Relaxed structures: In2Ga2AlSb5

In In2Ga2AlSb5, one Al atom in 4 was replaced by Ge or Cd. All runs used one cell of 40 atoms, in which the atoms and the lattice relaxed.

In2Ga2AlSb5 (R3m), relaxed in r2SCAN:
{"group": "R3m", "cell": {"a": 4.465, "c": 54.769}, "sites": [["Al", "3a", 0, 0, 0.6001], ["Ga", "3a", 0, 0, 0.2026], ["Ga", "3a", 0, 0, 0.9975], ["In", "3a", 0, 0, 0.3977], ["In", "3a", 0, 0, 0.8018], ["Sb", "3a", 0, 0, 0.1542], ["Sb", "3a", 0, 0, 0.3461], ["Sb", "3a", 0, 0, 0.5512], ["Sb", "3a", 0, 0, 0.7503], ["Sb", "3a", 0, 0, 0.9487]]}

Ge substituting for Al in In2Ga2AlSb5 (R3m), 1 in 4, relaxed in r2SCAN:
{"group": "R3m", "cell": {"a": 8.971, "c": 54.57}, "sites": [["Al", "9b", 0.0029, 0.5014, 0.0996], ["Ga", "3a", 0, 0, 0.4979], ["Ga", "3a", 0, 0, 0.7024], ["Ga", "9b", 0.1673, 0.3347, 0.8313], ["Ga", "9b", 0.1676, 0.3351, 0.0362], ["Ge", "3a", 0, 0, 0.1003], ["In", "3a", 0, 0, 0.3023], ["In", "3a", 0, 0, 0.8976], ["In", "9b", 0.0006, 0.5003, 0.8979], ["In", "9b", 0.1667, 0.3334, 0.6351], ["Sb", "3a", 0, 0, 0.0509], ["Sb", "3a", 0, 0, 0.2505], ["Sb", "3a", 0, 0, 0.4489], ["Sb", "3a", 0, 0, 0.6539], ["Sb", "3a", 0, 0, 0.8455], ["Sb", "9b", 0.0012, 0.5006, 0.6542], ["Sb", "9b", 0.0053, 0.5027, 0.4489], ["Sb", "9b", 0.1668, 0.3335, 0.1793], ["Sb", "9b", 0.1668, 0.3336, 0.5834], ["Sb", "9b", 0.167, 0.3341, 0.3841]]}

Ge substituting for Al in In2Ga2AlSb5 (R3m), 1 in 4, relaxed in PBE:
{"group": "R3m", "cell": {"a": 9.074, "c": 55.225}, "sites": [["Al", "9b", 0.1682, 0.3364, 0.7338], ["Ga", "3a", 0, 0, 0.0021], ["Ga", "3a", 0, 0, 0.7976], ["Ga", "9b", 0.0017, 0.5009, 0.0019], ["Ga", "9b", 0.0022, 0.5011, 0.7971], ["Ge", "3a", 0, 0, 0.3999], ["In", "3a", 0, 0, 0.1977], ["In", "3a", 0, 0, 0.6024], ["In", "9b", 0.0002, 0.5001, 0.1982], ["In", "9b", 0.1669, 0.3338, 0.9353], ["Sb", "3a", 0, 0, 0.0512], ["Sb", "3a", 0, 0, 0.2496], ["Sb", "3a", 0, 0, 0.4493], ["Sb", "3a", 0, 0, 0.6545], ["Sb", "3a", 0, 0, 0.8462], ["Sb", "9b", 0.0004, 0.5002, 0.25], ["Sb", "9b", 0.0004, 0.5002, 0.654], ["Sb", "9b", 0.0009, 0.5004, 0.4492], ["Sb", "9b", 0.1672, 0.3344, 0.1792], ["Sb", "9b", 0.1693, 0.3386, 0.3845]]}

Cd substituting for Al in In2Ga2AlSb5 (R3m), 1 in 4, relaxed in r2SCAN:
{"group": "R3m", "cell": {"a": 8.928, "c": 55.063}, "sites": [["Al", "9b", 0.0031, 0.5015, 0.3994], ["Cd", "3a", 0, 0, 0.3997], ["Ga", "3a", 0, 0, 0.0031], ["Ga", "3a", 0, 0, 0.7967], ["Ga", "9b", 0.1671, 0.3341, 0.1312], ["Ga", "9b", 0.1688, 0.3377, 0.3359], ["In", "3a", 0, 0, 0.1998], ["In", "3a", 0, 0, 0.6013], ["In", "9b", 0.0018, 0.5009, 0.603], ["In", "9b", 0.1671, 0.3342, 0.5314], ["Sb", "3a", 0, 0, 0.0515], ["Sb", "3a", 0, 0, 0.2508], ["Sb", "3a", 0, 0, 0.4503], ["Sb", "3a", 0, 0, 0.6524], ["Sb", "3a", 0, 0, 0.8451], ["Sb", "9b", 0.0002, 0.5001, 0.6543], ["Sb", "9b", 0.0034, 0.5017, 0.8462], ["Sb", "9b", 0.1671, 0.3342, 0.7818], ["Sb", "9b", 0.1677, 0.3354, 0.5827], ["Sb", "9b", 0.1708, 0.3417, 0.3838]]}

Cd substituting for Al in In2Ga2AlSb5 (R3m), 1 in 4, relaxed in PBE:
{"group": "R3m", "cell": {"a": 9.04, "c": 55.663}, "sites": [["Al", "9b", 0.0032, 0.5016, 0.3994], ["Cd", "3a", 0, 0, 0.3996], ["Ga", "3a", 0, 0, 0.0031], ["Ga", "3a", 0, 0, 0.7966], ["Ga", "9b", 0.1671, 0.3342, 0.131], ["Ga", "9b", 0.1689, 0.3378, 0.336], ["In", "3a", 0, 0, 0.1998], ["In", "3a", 0, 0, 0.6013], ["In", "9b", 0.0017, 0.5008, 0.603], ["In", "9b", 0.1671, 0.3342, 0.5314], ["Sb", "3a", 0, 0, 0.0517], ["Sb", "3a", 0, 0, 0.2508], ["Sb", "3a", 0, 0, 0.4501], ["Sb", "3a", 0, 0, 0.6524], ["Sb", "3a", 0, 0, 0.8451], ["Sb", "9b", 0.0001, 0.5001, 0.6543], ["Sb", "9b", 0.0033, 0.5017, 0.8462], ["Sb", "9b", 0.1671, 0.3343, 0.7817], ["Sb", "9b", 0.1677, 0.3355, 0.5827], ["Sb", "9b", 0.1708, 0.3417, 0.384]]}
